Relaxed structures from a DFT study of interstitial Al in InP (F-43m)

They can include metastable forms and reference structures, such as a clean host or a free molecule. Learned potentials proposed many of the starting structures, and made any amorphous part.

A periodic cell (AlIn27P27, charge +3), relaxed in DD-RSH-CAM:
55
Lattice="-8.8286 0 8.8286 0 8.8286 8.8286 -8.8286 8.8286 0" pbc="T T T"
In -2.895 2.903 0.049
In -0.056 0.065 0.056
In -5.886 5.89 0.185
In -2.89 0.063 2.891
In -0.047 2.901 2.894
In -5.882 2.959 2.96
In -8.813 5.889 2.96
In -2.964 5.873 2.968
In -5.891 8.803 2.965
P -4.416 4.404 4.423
P -7.347 7.338 4.422
P -10.289 10.295 4.453
In -5.882 0.182 5.884
In -8.808 2.955 5.885
In -2.954 2.956 5.887
In -11.584 5.884 5.886
In -5.882 5.876 5.886
In -0.186 5.89 5.888
In -8.804 8.801 5.88
In -2.964 8.804 5.893
In -5.886 11.584 5.887
P -7.347 4.402 7.35
P -4.417 7.339 7.354
P -10.27 7.377 7.391
P -13.205 10.312 7.39
P -7.381 10.264 7.387
P -10.321 13.211 7.389
In -5.883 2.955 8.81
In -8.799 5.873 8.803
In -2.958 5.887 8.818
In -11.753 8.834 8.844
In -5.877 8.801 8.809
In -8.828 11.765 8.834
P -10.296 4.453 10.3
P -13.207 7.38 10.329
P -7.388 7.379 10.276
P -16.146 10.296 10.307
P -10.3 10.309 10.3
P -4.45 10.296 10.294
P -13.216 13.208 10.28
P -7.381 13.212 10.326
P -10.299 16.154 10.303
In -5.886 5.885 11.59
In -8.844 8.838 11.754
In -11.769 11.764 11.771
P -10.325 7.382 13.21
P -13.217 10.266 13.22
P -7.386 10.313 13.208
P -10.274 13.208 13.217
P -16.113 13.3 13.321
P -13.296 16.108 13.305
Al -14.717 14.741 14.713
P -10.305 10.298 16.149
P -13.314 13.302 16.113
P -16.125 16.114 16.129

A periodic cell (AlIn27P27, charge +2, net moment 1 μB), relaxed in DD-RSH-CAM:
55
Lattice="-8.8286 0 8.8286 0 8.8286 8.8286 -8.8286 8.8286 0" pbc="T T T"
In -0.022 0.01 0.027
In -2.913 2.911 0.03
In -5.882 5.888 0.163
In -2.915 0.011 2.924
In -0.02 2.91 2.921
In -8.823 5.9 2.948
In -5.875 2.95 2.95
In -2.959 5.87 2.961
In -5.907 8.819 2.952
P -4.42 4.408 4.422
P -7.351 7.343 4.421
P -10.3 10.297 4.428
In -5.886 0.161 5.887
In -8.821 2.949 5.895
In -2.947 2.953 5.876
In -11.606 5.887 5.887
In -5.884 5.882 5.886
In -0.162 5.886 5.886
In -8.818 8.82 5.867
In -2.951 8.818 5.907
In -5.885 11.604 5.886
P -7.348 4.408 7.35
P -4.416 7.342 7.355
P -10.267 7.385 7.388
P -13.209 10.323 7.387
P -7.381 10.263 7.386
P -10.324 13.212 7.387
In -5.893 2.949 8.82
In -8.811 5.87 8.812
In -2.946 5.897 8.824
In -11.76 8.837 8.839
In -5.864 8.819 8.82
In -8.824 11.769 8.833
P -10.296 4.438 10.304
P -13.211 7.385 10.333
P -7.386 7.386 10.271
P -16.172 10.295 10.297
P -10.299 10.309 10.3
P -4.425 10.294 10.305
P -13.214 13.212 10.273
P -7.379 13.216 10.331
P -10.299 16.175 10.301
In -5.884 5.888 11.608
In -8.84 8.838 11.761
In -11.771 11.766 11.772
P -10.329 7.384 13.215
P -13.216 10.261 13.219
P -7.387 10.321 13.212
P -10.27 13.213 13.216
P -16.131 13.285 13.296
P -13.3 16.117 13.306
Al -14.714 14.717 14.715
P -13.288 13.281 16.138
P -16.124 16.117 16.128
P -10.295 10.294 16.174

A periodic cell (AlIn27P27, charge +1), relaxed in DD-RSH-CAM:
55
Lattice="-8.8286 0 8.8286 0 8.8286 8.8286 -8.8286 8.8286 0" pbc="T T T"
In -2.937 2.921 0.034
In -8.842 8.825 0.022
In -5.892 5.891 0.163
In -5.922 8.854 2.95
In -8.849 11.753 2.949
In -5.886 2.959 2.959
In -8.847 5.928 2.951
In -2.961 5.889 2.961
In -11.774 8.814 2.961
P -4.432 4.432 4.432
P -7.37 7.376 4.425
P -10.323 10.311 4.424
In -5.9 0.133 5.898
In -8.836 2.961 5.907
In -2.96 2.961 5.885
In -11.64 5.888 5.909
In -5.899 5.915 5.894
In -0.158 5.896 5.895
In -8.847 8.851 5.875
In -2.951 8.851 5.919
In -5.897 11.626 5.904
P -7.363 4.433 7.36
P -10.287 7.395 7.389
P -4.427 7.374 7.368
P -13.236 10.332 7.387
P -7.395 10.279 7.396
P -10.345 13.235 7.395
In -5.909 2.963 8.831
In -8.835 5.891 8.833
In -2.954 5.926 8.844
In -11.782 8.849 8.844
In -5.877 8.848 8.846
In -8.844 11.79 8.844
P -10.308 4.442 10.315
P -13.235 7.396 10.341
P -7.389 7.393 10.29
P -16.199 10.317 10.3
P -10.316 10.317 10.313
P -4.424 10.305 10.329
P -13.233 13.238 10.281
P -7.395 13.235 10.347
P -10.312 16.212 10.311
In -5.908 5.89 11.646
In -8.848 8.85 11.778
In -11.785 11.792 11.781
P -10.338 7.395 13.236
P -13.232 10.283 13.232
P -7.389 10.33 13.235
P -10.281 13.236 13.231
P -16.159 13.277 13.303
P -13.318 16.111 13.324
Al -14.729 14.707 14.732
P -16.135 16.114 16.141
P -10.299 10.312 16.2
P -13.286 13.269 16.173

A periodic cell (AlIn27P27, net moment 1 μB), relaxed in DD-RSH-CAM:
55
Lattice="-8.8286 0 8.8286 0 8.8286 8.8286 -8.8286 8.8286 0" pbc="T T T"
In -5.882 5.88 0.168
In -5.917 8.856 2.949
In -5.891 2.957 2.955
In -8.845 5.926 2.951
In -2.961 5.891 2.953
In -8.835 11.764 2.963
P -4.434 4.431 4.431
P -7.375 7.382 4.423
P -10.326 10.314 4.418
In -5.902 0.123 5.895
In -8.84 2.959 5.903
In -2.959 2.961 5.887
In -11.632 5.878 5.92
In -5.903 5.92 5.892
In -0.147 5.898 5.892
In -8.851 8.854 5.88
In -2.949 8.854 5.914
In -5.89 11.61 5.915
P -7.365 4.433 7.361
P -10.286 7.4 7.389
P -4.428 7.376 7.369
P -13.239 10.33 7.385
P -7.41 10.274 7.403
P -10.341 13.238 7.394
In -5.909 2.962 8.835
In -8.843 5.892 8.835
In -2.951 5.929 8.844
In -11.781 8.847 8.847
In -5.884 8.851 8.848
In -8.844 11.787 8.849
In -2.959 11.767 8.838
In -8.838 17.647 8.842
P -10.31 4.432 10.314
P -13.237 7.4 10.341
P -7.388 7.386 10.289
P -16.204 10.316 10.299
P -10.319 10.317 10.313
P -4.422 10.308 10.326
P -13.231 13.239 10.283
P -7.402 13.236 10.349
P -10.311 16.218 10.312
In -5.906 5.895 11.653
In -8.85 8.846 11.776
In -11.78 11.79 11.787
In -11.78 17.641 11.79
P -10.339 7.389 13.236
P -13.225 10.277 13.222
P -7.388 10.325 13.235
P -10.276 13.239 13.225
P -16.139 13.286 13.318
P -13.314 16.109 13.331
Al -14.721 14.706 14.735
P -16.124 16.111 16.144
P -10.298 10.312 16.203
P -13.309 13.287 16.151

A periodic cell (AlIn27P27, charge -1), relaxed in DD-RSH-CAM:
55
Lattice="-8.8286 0 8.8286 0 8.8286 8.8286 -8.8286 8.8286 0" pbc="T T T"
In -5.863 5.858 0.167
In -8.832 5.918 2.943
In -2.948 5.874 2.938
In -8.809 11.767 2.967
P -4.428 4.416 4.42
P -7.363 7.378 4.411
P -10.316 10.306 4.404
In -5.89 0.106 5.887
In -2.949 2.949 5.877
In -11.612 5.861 5.916
In -5.896 5.91 5.88
In -0.13 5.891 5.881
In -8.843 8.846 5.871
In -5.877 11.597 5.904
P -7.355 4.416 7.348
P -10.272 7.392 7.381
P -4.42 7.367 7.356
P -13.228 10.318 7.376
P -7.406 10.263 7.391
P -10.332 13.23 7.385
In -5.897 2.951 8.827
In -8.839 5.874 8.825
In -2.941 5.923 8.832
In -11.768 8.832 8.838
In -5.883 8.841 8.836
In -8.832 11.779 8.839
In -2.97 11.763 8.804
In -8.822 17.635 8.827
P -10.304 4.408 10.3
P -13.224 7.389 10.334
P -7.381 7.369 10.274
P -16.196 10.308 10.29
P -10.309 10.31 10.301
P -4.414 10.295 10.313
P -13.217 13.231 10.271
P -7.398 13.224 10.347
P -10.3 16.212 10.302
In -5.893 5.891 11.643
In -14.729 8.849 11.765
In -8.843 8.829 11.76
In -11.766 11.783 11.778
In -5.885 11.766 11.773
In -11.775 17.632 11.782
P -10.328 7.371 13.223
P -13.211 10.266 13.205
P -7.377 10.303 13.226
P -10.258 13.228 13.21
P -16.109 13.298 13.319
P -13.3 16.096 13.325
In -11.766 8.842 14.724
In -8.829 11.767 14.717
Al -14.705 14.696 14.728
P -13.318 13.298 16.121
P -16.105 16.095 16.138
P -10.288 10.297 16.192
